Crystal record: InB5As2Sb4 (P3m1)

This crystal was derived from InGa5As2Sb4 (P3m1; itself made from GaSb by substitution) by replacing Ga by B.

Method
Structure relaxed by r2SCAN in the program VASP. Relaxed separately: PBEsol (GPAW) and the machine-learned potential PET-MAD-S 1.6.

Computing times, on virtual CPUs of a shared Intel Xeon server
Method | k-points | One run
r2SCAN (VASP) | 9×9×2 | not given
r2SCAN (GPAW) | 9×9×2 | 3.7 min on 8 CPUs
PBEsol (GPAW) | 9×9×2 | 3.7 min on 2 CPUs
LAK (VASP) | 9×9×2 | not given
HSE06 (VASP) | 5×5×1 | not given
PET-MAD-S 1.6 | n/a | under 1 s on 1 CPU
One run is the wall time to compute the 12-atom cell from scratch, at fixed geometry with those k-points, plus any analysis of its bands, orbitals and charges, which differs between methods.

The density of states is a broadened average over interpolated bands, and can be 20% or more from the value at the Fermi level itself.

Structure
data_InB5As2Sb4
_symmetry_space_group_name_H-M 'P3m1'
_symmetry_Int_Tables_number 156
_cell_length_a 3.745
_cell_length_b 3.745
_cell_length_c 18.713
_cell_angle_alpha 90
_cell_angle_beta 90
_cell_angle_gamma 120
loop_
_atom_site_label
_atom_site_fract_x
_atom_site_fract_y
_atom_site_fract_z
B1 0 0 0.9946
B2 0.3333 0.6667 0.8502
B3 0.6667 0.3333 0.6883
B4 0.3333 0.6667 0.319
B5 0.6667 0.3333 0.1568
As1 0.3333 0.6667 0.9608
As2 0.3333 0.6667 0.4293
In1 0 0 0.4975
Sb1 0.6667 0.3333 0.8103
Sb2 0 0 0.6479
Sb3 0.6667 0.3333 0.2786
Sb4 0 0 0.1167

Properties
Property | Method and value
Formation energy (eV/atom) | r2SCAN gives 0.266, PBEsol gives 0.316, PET-MAD-S 1.6 gives 0.237
Volume per atom (Å³) | r2SCAN gives 18.94, PBEsol gives 18.44, PET-MAD-S 1.6 gives 18.74
Bulk modulus (GPa) | PET-MAD-S 1.6 gives 93
Density of states within 0.4 eV of E_F (states/eV per atom) | r2SCAN gives 0.09, PBEsol gives 0.13

It has no band gap in r2SCAN.

Stability
At 0 K, PET-MAD-S 1.6 finds no imaginary vibration in a supercell of 48 atoms. In r2SCAN it is unstable against its elements.